Relaxed structures: CuH6N2Br

The amount of Te in CuH6N2Br was varied, by putting it in place of one Br atom in cells of 60 and 40 atoms. In each cell the atoms and the lattice relaxed.

CuH6N2Br (C2/c), relaxed in r2SCAN+D3(BJ):
{"group": "C2/c", "cell": {"a": 6.685, "b": 12.653, "c": 5.652, "beta": 114.11}, "sites": [["Br", "4e", 0, 0.3688, 0.75], ["Cu", "4a", 0, 0, 0], ["H", "8f", 0.0894, 0.1911, 0.5804], ["H", "8f", 0.215, 0.382, 0.2165], ["H", "8f", 0.2371, 0.3697, 0.517], ["N", "8f", 0.1749, 0.1228, 0.5938]]}

Te substituting for Br in CuH6N2Br (C2/c), 16.7% Te, spin-polarized, relaxed in r2SCAN+D3(BJ):
{"group": "C2", "cell": {"a": 10.574, "b": 13.033, "c": 10.378, "beta": 114.55}, "sites": [["Br", "2b", 0, 0.6221, 0.5], ["Br", "4c", 0.1574, 0.8826, 0.3403], ["Br", "4c", 0.1686, 0.1146, 0.8311], ["Cu", "4c", 0.0722, 0.2506, 0.4152], ["Cu", "4c", 0.0815, 0.7484, 0.9261], ["Cu", "4c", 0.2073, 0.2647, 0.2102], ["H", "4c", 0.0037, 0.6189, 0.7383], ["H", "4c", 0.0236, 0.384, 0.762], ["H", "4c", 0.0288, 0.4393, 0.3957], ["H", "4c", 0.0406, 0.5599, 0.8921], ["H", "4c", 0.0612, 0.1095, 0.155], ["H", "4c", 0.0783, 0.8638, 0.6643], ["H", "4c", 0.1035, 0.6245, 0.1827], ["H", "4c", 0.1175, 0.3756, 0.668], ["H", "4c", 0.1204, 0.9363, 0.9443], ["H", "4c", 0.1304, 0.064, 0.4387], ["H", "4c", 0.1538, 0.8863, 0.1027], ["H", "4c", 0.1621, 0.108, 0.0675], ["H", "4c", 0.1715, 0.1192, 0.5945], ["H", "4c", 0.1831, 0.8811, 0.5854], ["H", "4c", 0.2052, 0.9459, 0.7313], ["H", "4c", 0.2224, 0.07, 0.2351], ["H", "4c", 0.2288, 0.6339, 0.4918], ["H", "4c", 0.2343, 0.3745, 0.9706], ["N", "4c", 0.0008, 0.625, 0.1653], ["N", "4c", 0.018, 0.3756, 0.6613], ["N", "4c", 0.1599, 0.1219, 0.1636], ["N", "4c", 0.1619, 0.8747, 0.0088], ["N", "4c", 0.1701, 0.1292, 0.496], ["N", "4c", 0.18, 0.876, 0.6826], ["Te", "2a", 0, 0.3617, 0]]}

Te substituting for Br in CuH6N2Br (C2/c), 16.7% Te, spin-polarized, relaxed in rVV10:
{"group": "C2", "cell": {"a": 10.715, "b": 13.094, "c": 10.508, "beta": 113.91}, "sites": [["Br", "2b", 0, 0.6204, 0.5], ["Br", "4c", 0.1584, 0.8865, 0.3403], ["Br", "4c", 0.1693, 0.1115, 0.8318], ["Cu", "4c", 0.0749, 0.2512, 0.4158], ["Cu", "4c", 0.082, 0.748, 0.9239], ["Cu", "4c", 0.2121, 0.2636, 0.2146], ["H", "4c", 0.0015, 0.6189, 0.7357], ["H", "4c", 0.0233, 0.3843, 0.7622], ["H", "4c", 0.0252, 0.4403, 0.3937], ["H", "4c", 0.0355, 0.5593, 0.888], ["H", "4c", 0.0561, 0.1137, 0.1511], ["H", "4c", 0.0746, 0.8627, 0.6623], ["H", "4c", 0.1055, 0.6262, 0.1849], ["H", "4c", 0.1177, 0.3739, 0.669], ["H", "4c", 0.1274, 0.9366, 0.9483], ["H", "4c", 0.1358, 0.064, 0.4422], ["H", "4c", 0.1553, 0.8844, 0.1036], ["H", "4c", 0.1587, 0.1095, 0.0653], ["H", "4c", 0.1736, 0.1202, 0.5962], ["H", "4c", 0.179, 0.8808, 0.5828], ["H", "4c", 0.1998, 0.9456, 0.7279], ["H", "4c", 0.2123, 0.0676, 0.2296], ["H", "4c", 0.2259, 0.6353, 0.4895], ["H", "4c", 0.2315, 0.3714, 0.968], ["N", "4c", 0.0035, 0.6252, 0.1684], ["N", "4c", 0.0186, 0.3754, 0.6623], ["N", "4c", 0.1554, 0.1227, 0.1607], ["N", "4c", 0.165, 0.8733, 0.0105], ["N", "4c", 0.1736, 0.13, 0.4985], ["N", "4c", 0.1755, 0.8753, 0.6795], ["Te", "2a", 0, 0.3646, 0]]}

Te substituting for Br in CuH6N2Br (C2/c), 25% Te, spin-polarized, relaxed in r2SCAN+D3(BJ):
{"group": "C2", "cell": {"a": 6.269, "b": 13.104, "c": 10.62, "beta": 94.07}, "sites": [["Br", "2b", 0, 0.258, 0.5], ["Br", "4c", 0.2362, 0.9914, 0.747], ["Cu", "4c", 0.1099, 0.6262, 0.6188], ["Cu", "4c", 0.1961, 0.1393, 0.1168], ["H", "4c", 0.0075, 0.24, 0.2708], ["H", "4c", 0.0474, 0.7522, 0.2475], ["H", "4c", 0.0838, 0.8139, 0.649], ["H", "4c", 0.0951, 0.4817, 0.8748], ["H", "4c", 0.1068, 0.3201, 0.1729], ["H", "4c", 0.1133, 0.2543, 0.8713], ["H", "4c", 0.1147, 0.9935, 0.3678], ["H", "4c", 0.1498, 0.439, 0.5969], ["H", "4c", 0.1519, 0.9447, 0.1051], ["H", "4c", 0.1537, 0.7636, 0.3941], ["H", "4c", 0.2293, 0.4906, 0.0147], ["H", "4c", 0.2305, 0.999, 0.5129], ["N", "4c", 0.013, 0.7523, 0.3407], ["N", "4c", 0.0339, 0.2506, 0.1776], ["N", "4c", 0.2405, 0.4984, 0.9196], ["N", "4c", 0.2415, 0.5013, 0.581], ["Te", "2a", 0, 0.7376, 0]]}

Te substituting for Br in CuH6N2Br (C2/c), 25% Te, spin-polarized, relaxed in rVV10:
{"group": "C2", "cell": {"a": 6.386, "b": 13.16, "c": 10.767, "beta": 94.73}, "sites": [["Br", "2b", 0, 0.2616, 0.5], ["Br", "4c", 0.2363, 0.989, 0.7477], ["Cu", "4c", 0.1118, 0.6253, 0.6198], ["Cu", "4c", 0.1917, 0.14, 0.1152], ["H", "4c", 0.0038, 0.2379, 0.2714], ["H", "4c", 0.048, 0.7507, 0.2467], ["H", "4c", 0.079, 0.8138, 0.6509], ["H", "4c", 0.0951, 0.4827, 0.8778], ["H", "4c", 0.101, 0.3207, 0.1771], ["H", "4c", 0.1109, 0.9933, 0.3685], ["H", "4c", 0.117, 0.255, 0.8702], ["H", "4c", 0.1545, 0.9448, 0.1005], ["H", "4c", 0.1555, 0.7618, 0.393], ["H", "4c", 0.1572, 0.4374, 0.5922], ["H", "4c", 0.2255, 0.0011, 0.5139], ["H", "4c", 0.229, 0.4921, 0.018], ["N", "4c", 0.0152, 0.7511, 0.3394], ["N", "4c", 0.0292, 0.2505, 0.1791], ["N", "4c", 0.2396, 0.4995, 0.9232], ["N", "4c", 0.2464, 0.5013, 0.5794], ["Te", "2a", 0, 0.7424, 0]]}
